Relaxed structures: V5Si

Biaxial strain was applied to V5Si in the (001) plane. Positive strain is tensile. The atoms and the rest of the lattice relaxed, so that the only stress is the imposed one.

V5Si (Cmmm), relaxed in PBEsol (VASP):
{"group": "Cmmm", "cell": {"a": 4.065, "b": 12.221, "c": 3.084}, "sites": [["Si", "2c", 0, 0.5, 0.5], ["V", "2a", 0, 0, 0], ["V", "4i", 0, 0.3291, 0], ["V", "4j", 0, 0.1602, 0.5]]}

V5Si (Cmmm), -2% biaxial strain in the (001) plane, relaxed in r2SCAN (VASP):
{"group": "Cmmm", "cell": {"a": 3.997, "b": 12.042, "c": 3.219}, "sites": [["Si", "2c", 0, 0.5, 0.5], ["V", "2a", 0, 0, 0], ["V", "4i", 0, 0.3317, 0], ["V", "4j", 0, 0.1585, 0.5]]}

V5Si (Cmmm), -2% biaxial strain in the (001) plane, relaxed in PBEsol (VASP):
{"group": "Cmmm", "cell": {"a": 3.984, "b": 11.976, "c": 3.171}, "sites": [["Si", "2c", 0, 0.5, 0.5], ["V", "2a", 0, 0, 0], ["V", "4i", 0, 0.3308, 0], ["V", "4j", 0, 0.1591, 0.5]]}

V5Si (Cmmm), -1% biaxial strain in the (001) plane, relaxed in r2SCAN (VASP):
{"group": "Cmmm", "cell": {"a": 4.038, "b": 12.165, "c": 3.168}, "sites": [["Si", "2c", 0, 0.5, 0.5], ["V", "2a", 0, 0, 0], ["V", "4i", 0, 0.3307, 0], ["V", "4j", 0, 0.1591, 0.5]]}

V5Si (Cmmm), -1% biaxial strain in the (001) plane, relaxed in PBEsol (VASP):
{"group": "Cmmm", "cell": {"a": 4.025, "b": 12.099, "c": 3.123}, "sites": [["Si", "2c", 0, 0.5, 0.5], ["V", "2a", 0, 0, 0], ["V", "4i", 0, 0.3297, 0], ["V", "4j", 0, 0.1597, 0.5]]}

V5Si (Cmmm), +1% biaxial strain in the (001) plane, relaxed in r2SCAN (VASP):
{"group": "Cmmm", "cell": {"a": 4.12, "b": 12.411, "c": 3.09}, "sites": [["Si", "2c", 0, 0.5, 0.5], ["V", "2a", 0, 0, 0], ["V", "4i", 0, 0.3297, 0], ["V", "4j", 0, 0.1598, 0.5]]}

V5Si (Cmmm), +1% biaxial strain in the (001) plane, relaxed in PBEsol (VASP):
{"group": "Cmmm", "cell": {"a": 4.106, "b": 12.343, "c": 3.051}, "sites": [["Si", "2c", 0, 0.5, 0.5], ["V", "2a", 0, 0, 0], ["V", "4i", 0, 0.3287, 0], ["V", "4j", 0, 0.1605, 0.5]]}

V5Si (Cmmm), +2% biaxial strain in the (001) plane, relaxed in r2SCAN (VASP):
{"group": "Cmmm", "cell": {"a": 4.16, "b": 12.534, "c": 3.06}, "sites": [["Si", "2c", 0, 0.5, 0.5], ["V", "2a", 0, 0, 0], ["V", "4i", 0, 0.3295, 0], ["V", "4j", 0, 0.16, 0.5]]}

V5Si (Cmmm), +2% biaxial strain in the (001) plane, relaxed in PBEsol (VASP):
{"group": "Cmmm", "cell": {"a": 4.147, "b": 12.465, "c": 3.021}, "sites": [["Si", "2c", 0, 0.5, 0.5], ["V", "2a", 0, 0, 0], ["V", "4i", 0, 0.3285, 0], ["V", "4j", 0, 0.1608, 0.5]]}

V5Si (Cmmm), +2% biaxial strain in the (001) plane, other dimensions held, relaxed in r2SCAN (VASP):
{"group": "Cmmm", "cell": {"a": 4.16, "b": 12.534, "c": 3.126}, "sites": [["Si", "2c", 0, 0.5, 0.5], ["V", "2a", 0, 0, 0], ["V", "4i", 0, 0.3298, 0], ["V", "4j", 0, 0.1598, 0.5]]}

V5Si (Cmmm), +2% biaxial strain in the (001) plane, other dimensions held, relaxed in PBEsol (VASP):
{"group": "Cmmm", "cell": {"a": 4.147, "b": 12.465, "c": 3.084}, "sites": [["Si", "2c", 0, 0.5, 0.5], ["V", "2a", 0, 0, 0], ["V", "4i", 0, 0.3287, 0], ["V", "4j", 0, 0.1606, 0.5]]}
